Relaxed structures: LaCu2P2

In LaCu2P2, every La atom was replaced by Ca or Y. Each began in the structure of LaCu2P2, and the atoms and the lattice relaxed within its symmetry.

LaCu2P2 (P-3m1), relaxed in SCAN+rVV10 (VASP):
{"group": "P-3m1", "cell": {"a": 3.947, "c": 6.703}, "sites": [["Cu", "2d", "1/3", "2/3", 0.3728], ["La", "1a", 0, 0, 0], ["P", "2d", "1/3", "2/3", 0.7183]]}

CaCu2P2 (P-3m1), relaxed in PBEsol (our DFT code):
{"group": "P-3m1", "cell": {"a": 3.829, "c": 6.62}, "sites": [["Ca", "1a", 0, 0, 0], ["Cu", "2d", "1/3", "2/3", 0.3741], ["P", "2d", "1/3", "2/3", 0.7224]]}

CaCu2P2 (P-3m1), relaxed in SCAN+rVV10 (VASP):
{"group": "P-3m1", "cell": {"a": 3.821, "c": 6.734}, "sites": [["Ca", "1a", 0, 0, 0], ["Cu", "2d", "1/3", "2/3", 0.381], ["P", "2d", "1/3", "2/3", 0.7222]]}

YCu2P2 (P-3m1), relaxed in PBEsol (our DFT code):
{"group": "P-3m1", "cell": {"a": 3.861, "c": 6.325}, "sites": [["Cu", "2d", "1/3", "2/3", 0.3625], ["P", "2d", "1/3", "2/3", 0.7332], ["Y", "1a", 0, 0, 0]]}

YCu2P2 (P-3m1), relaxed in SCAN+rVV10 (VASP):
{"group": "P-3m1", "cell": {"a": 3.873, "c": 6.37}, "sites": [["Cu", "2d", "1/3", "2/3", 0.3661], ["P", "2d", "1/3", "2/3", 0.7328], ["Y", "1a", 0, 0, 0]]}
